Trigonal Cu4Ag3In3Sn2 from first principles

Cu4Ag3In3Sn2 was modelled from Au4Ag3In3Sn2 (R3m; itself made from AuIn2 by substitution) by replacing Au by Cu.

Structure relaxed by PBEsol in a DFT program. Also run on that structure: the hybrid HSE06. Relaxed separately: the machine-learned potential PET-OMat-S and r2SCAN.

Computing times, on virtual CPUs of a shared AMD EPYC server
Method | k-points | One run
PBEsol | 8×8×8 | 97 s on 2 CPUs
r2SCAN | 8×8×8 | 92 s on 2 CPUs
HSE06 | 8×8×8 | 2.2 min on 16 CPUs
PET-OMat-S | n/a | under 1 s on 1 CPU
One run is the wall time to compute the 12-atom cell from scratch, at fixed geometry with those k-points, plus any analysis of its bands, orbitals and charges, which differs between methods.

HSE06 tends to make a metal's bands too wide and its moments too large, so a GGA is often nearer to measurement. The density of states is a broadened average over interpolated bands, and can be 20% or more from the value at the Fermi level itself.

The crystal is trigonal (R3m). Its primitive cell in extended XYZ format, in Å:
12
Lattice="2.1929 3.7982 0 -2.1929 3.7982 0 0 -2.5321 13.9215" pbc="T T T"
Ag 0 2.532 9.507
Ag 0 2.532 4.398
Ag 0 5.064 6.147
In 0 0 7.724
In 0 5.064 0.978
In 0 0 2.923
Sn 0 5.064 10.974
Sn 0 0 13.055
Cu 0 5.064 13.868
Cu 0 0 10.403
Cu 0 2.532 6.931
Cu 0 5.064 3.582

Formation energy (eV/atom): PBEsol gives 0.069, PET-OMat-S gives 0.063, r2SCAN gives 0.075
Volume per atom (Å³): PBEsol gives 19.33, PET-OMat-S gives 20.47, r2SCAN gives 19.74
Bulk modulus (GPa): PET-OMat-S gives 65
Density of states within 0.4 eV of E_F (states/eV per atom): PBEsol gives 0.34, HSE06 gives 0.28, r2SCAN gives 0.33

It has no band gap in PBEsol. It has none in HSE06 either.

At 0 K, PET-OMat-S finds no imaginary vibration in a supercell of 48 atoms. In PBEsol it is unstable against its elements.